Relaxed structures: YPd5Se

A uniaxial stress strained YPd5Se along [001]. Positive strain is tensile. Indices refer to the conventional cell of the ordered crystal (P4/mmm). The atoms and the rest of the lattice relaxed, so that the only stress is the imposed one.

YPd5Se (P4/mmm), -1.5% uniaxial strain along [001], relaxed in r2SCAN (VASP):
{"group": "P4/mmm", "cell": {"a": 4.148, "c": 7.034}, "sites": [["Pd", "1c", 0.5, 0.5, 0], ["Pd", "4i", 0, 0.5, 0.2862], ["Se", "1d", 0.5, 0.5, 0.5], ["Y", "1a", 0, 0, 0]]}

YPd5Se (P4/mmm), -1.5% uniaxial strain along [001], relaxed in PBEsol (VASP):
{"group": "P4/mmm", "cell": {"a": 4.103, "c": 6.961}, "sites": [["Pd", "1c", 0.5, 0.5, 0], ["Pd", "4i", 0, 0.5, 0.2878], ["Se", "1d", 0.5, 0.5, 0.5], ["Y", "1a", 0, 0, 0]]}

YPd5Se (P4/mmm), +1.5% uniaxial strain along [001], relaxed in r2SCAN (VASP):
{"group": "P4/mmm", "cell": {"a": 4.099, "c": 7.248}, "sites": [["Pd", "1c", 0.5, 0.5, 0], ["Pd", "4i", 0, 0.5, 0.2849], ["Se", "1d", 0.5, 0.5, 0.5], ["Y", "1a", 0, 0, 0]]}

YPd5Se (P4/mmm), +1.5% uniaxial strain along [001], relaxed in PBEsol (VASP):
{"group": "P4/mmm", "cell": {"a": 4.055, "c": 7.173}, "sites": [["Pd", "1c", 0.5, 0.5, 0], ["Pd", "4i", 0, 0.5, 0.2867], ["Se", "1d", 0.5, 0.5, 0.5], ["Y", "1a", 0, 0, 0]]}

YPd5Se (P4/mmm), +3% uniaxial strain along [001], relaxed in r2SCAN (VASP):
{"group": "P4/mmm", "cell": {"a": 4.078, "c": 7.355}, "sites": [["Pd", "1c", 0.5, 0.5, 0], ["Pd", "4i", 0, 0.5, 0.2843], ["Se", "1d", 0.5, 0.5, 0.5], ["Y", "1a", 0, 0, 0]]}

YPd5Se (P4/mmm), +3% uniaxial strain along [001], relaxed in PBEsol (VASP):
{"group": "P4/mmm", "cell": {"a": 4.033, "c": 7.279}, "sites": [["Pd", "1c", 0.5, 0.5, 0], ["Pd", "4i", 0, 0.5, 0.286], ["Se", "1d", 0.5, 0.5, 0.5], ["Y", "1a", 0, 0, 0]]}

YPd5Se (P4/mmm), +3% uniaxial strain along [001], other dimensions held, relaxed in r2SCAN (VASP):
{"group": "P4/mmm", "cell": {"a": 4.123, "c": 7.355}, "sites": [["Pd", "1c", 0.5, 0.5, 0], ["Pd", "4i", 0, 0.5, 0.2839], ["Se", "1d", 0.5, 0.5, 0.5], ["Y", "1a", 0, 0, 0]]}

YPd5Se (P4/mmm), +3% uniaxial strain along [001], other dimensions held, relaxed in PBEsol (VASP):
{"group": "P4/mmm", "cell": {"a": 4.078, "c": 7.279}, "sites": [["Pd", "1c", 0.5, 0.5, 0], ["Pd", "4i", 0, 0.5, 0.286], ["Se", "1d", 0.5, 0.5, 0.5], ["Y", "1a", 0, 0, 0]]}
